Computed properties of Sr2ScPt4Ga3 (P-4m2)

The starting structure is a calculated one from the Alexandria database (agm004517553).

Method
Structure relaxed by PBEsol in a DFT program. Relaxed separately: the machine-learned potential PET-OMat-S, r2SCAN and the hybrid HSE06.

Computing times, on virtual CPUs of a shared AMD EPYC server
Method | k-points | One run
PBEsol | 7×7×3 | 44 s on 1 CPU
r2SCAN | 7×7×3 | 42 s on 1 CPU
HSE06 | 7×7×3 | 63 s on 6 CPUs
PET-OMat-S | n/a | under 1 s on 1 CPU
One run is the wall time to compute the 10-atom cell from scratch, at fixed geometry with those k-points, plus any analysis of its bands, orbitals and charges, which differs between methods.

PBEsol: This metal's shear constants change too much with the k-mesh or smearing to give. HSE06 tends to make a metal's bands too wide and its moments too large, so a GGA is often nearer to measurement. The density of states is a broadened average over interpolated bands, and can be 20% or more from the value at the Fermi level itself.

Structure
The crystal is tetragonal (P-4m2). Its primitive cell in JSON:
{"lattice_angstrom": [[4.1858, 0.0, 0.0], [0.0, 4.1858, 0.0], [0.0, 0.0, 11.2627]], "species": ["Sc", "Ga", "Ga", "Ga", "Sr", "Sr", "Pt", "Pt", "Pt", "Pt"], "fractional": [[0.0, 0.0, 0.0], [0.5, 0.5, 0.0], [0.0, 0.5, 0.628], [0.5, 0.0, 0.372], [0.0, 0.5, 0.2609], [0.5, 0.0, 0.7391], [0.5, 0.5, 0.5], [0.0, 0.0, 0.5], [0.0, 0.5, 0.8557], [0.5, 0.0, 0.1443]]}

Properties
Property | Method and value
Formation energy (eV/atom) | PBEsol gives −0.898, PET-OMat-S gives −0.899, r2SCAN gives −0.996, HSE06 gives −1.007
Bulk modulus (GPa) | PBEsol gives 105, PET-OMat-S gives 69, r2SCAN gives 93, HSE06 gives 99
Density of states within 0.4 eV of E_F (states/eV per atom) | PBEsol gives 0.51, r2SCAN gives 0.51, HSE06 gives 0.41

Stability
At 0 K, PBEsol finds no imaginary vibration at the zone centre.